Tetragonal SrLa2Ga3 from first principles

SrLa2Ga3 was derived from CaLa2Ga3 (P4/mmm) by replacing Ca by Sr.

We optimised the atoms and lattice with plane-wave r2SCAN in our DFT code, keeping the symmetry. For comparison we relaxed it with the hybrid HSE06 (our DFT code), PBEsol (our DFT code) and the machine-learned potential MACE-MPA-0.

Computing times, on virtual CPUs of a shared AMD EPYC server
Method | k-points | One run
r2SCAN (our DFT code) | 10×10×3 | 50 s on 1 CPU
PBEsol (our DFT code) | 10×10×3 | 32 s on 1 CPU
r2SCAN+SOC (our DFT code) | 10×10×3 | 82 s on 1 CPU
OFR2 (VASP) | 10×10×3 | not given
HSE06 (our DFT code) | 8×8×3 | 44 s on 4 CPUs
MACE-MPA-0 | n/a | under 1 s on 1 CPU
One run is the wall time to compute the 6-atom cell from scratch, at fixed geometry with those k-points, plus any analysis of its bands, orbitals and charges, which differs between methods.

HSE06 tends to make a metal's bands too wide and its moments too large, so a GGA is often nearer to measurement. The density of states is a broadened average over interpolated bands, and can be 20% or more from the value at the Fermi level itself.

Formation energy (eV/atom): r2SCAN gives −0.542, HSE06 gives −0.523, PBEsol gives −0.484, MACE-MPA-0 gives −0.504
Volume per atom (Å³): r2SCAN gives 27.65, HSE06 gives 27.79, PBEsol gives 26.40, MACE-MPA-0 gives 27.60
Bulk modulus (GPa): HSE06 gives 46, PBEsol gives 48, MACE-MPA-0 gives 41
Density of states at E_F (states/eV per atom): r2SCAN gives 0.57, HSE06 gives 0.42, PBEsol gives 0.72
Shear modulus (GPa): HSE06 gives 29, PBEsol gives 26, MACE-MPA-0 gives 22
Debye temperature from elasticity (K): HSE06 gives 247, PBEsol gives 231, MACE-MPA-0 gives 214

It has no band gap in r2SCAN, and the states at the Fermi level are mainly Ga p and La d. It has none in HSE06 either.

At 0 K, r2SCAN finds no imaginary vibration at the zone centre, though MACE-MPA-0 finds it unstable, with imaginary vibration in a supercell of 24 atoms (down to 26i cm⁻¹).

{"space_group": "P4/mmm (No. 123)", "abc_angstrom": [3.815, 3.815, 11.4], "angles": [90, 90, 90], "sites": [["Sr", "1a", 0, 0, 0], ["Ga", "1d", 0.5, 0.5, 0.5], ["Ga", "2h", 0.5, 0.5, 0.1781], ["La", "2g", 0, 0, 0.3333]]}